Relaxed structures: Na2ScBiSb

Biaxial strain was applied to Na2ScBiSb in the (001) plane. Positive strain is tensile. Indices refer to the conventional cell of the ordered crystal (P4/nmm). The atoms and the rest of the lattice relaxed, so that the only stress is the imposed one.

Na2ScBiSb (P4/nmm), unstable to distortion according to a learned potential, relaxed in PBEsol (VASP):
{"group": "P4/nmm", "origin": 2, "cell": {"a": 4.231, "c": 16.944}, "sites": [["Bi", "2c", 0.25, 0.25, 0.1636], ["Na", "2a", 0.25, 0.75, 0], ["Na", "2c", 0.25, 0.25, 0.3533], ["Sb", "2b", 0.25, 0.75, 0.5], ["Sc", "2c", 0.25, 0.25, 0.8215]]}

Na2ScBiSb (P4/nmm), +0.8% biaxial strain in the (001) plane, relaxed in PBEsol (VASP):
{"group": "P4/nmm", "origin": 2, "cell": {"a": 4.265, "c": 16.863}, "sites": [["Bi", "2c", 0.25, 0.25, 0.1636], ["Na", "2a", 0.25, 0.75, 0], ["Na", "2c", 0.25, 0.25, 0.3539], ["Sb", "2b", 0.25, 0.75, 0.5], ["Sc", "2c", 0.25, 0.25, 0.8216]]}

Na2ScBiSb (P4/nmm), +1.6% biaxial strain in the (001) plane, relaxed in PBEsol (VASP):
{"group": "P4/nmm", "origin": 2, "cell": {"a": 4.299, "c": 16.778}, "sites": [["Bi", "2c", 0.25, 0.25, 0.1635], ["Na", "2a", 0.25, 0.75, 0], ["Na", "2c", 0.25, 0.25, 0.3545], ["Sb", "2b", 0.25, 0.75, 0.5], ["Sc", "2c", 0.25, 0.25, 0.8217]]}

Na2ScBiSb (P4/nmm), +2.4% biaxial strain in the (001) plane, relaxed in PBEsol (VASP):
{"group": "P4/nmm", "origin": 2, "cell": {"a": 4.333, "c": 16.692}, "sites": [["Bi", "2c", 0.25, 0.25, 0.1633], ["Na", "2a", 0.25, 0.75, 0], ["Na", "2c", 0.25, 0.25, 0.355], ["Sb", "2b", 0.25, 0.75, 0.5], ["Sc", "2c", 0.25, 0.25, 0.8217]]}

Na2ScBiSb (P4/nmm), +2.4% biaxial strain in the (001) plane, other dimensions held, relaxed in PBEsol (VASP):
{"group": "P4/nmm", "origin": 2, "cell": {"a": 4.333, "c": 16.944}, "sites": [["Bi", "2c", 0.25, 0.25, 0.1637], ["Na", "2a", 0.25, 0.75, 0], ["Na", "2c", 0.25, 0.25, 0.3554], ["Sb", "2b", 0.25, 0.75, 0.5], ["Sc", "2c", 0.25, 0.25, 0.8233]]}
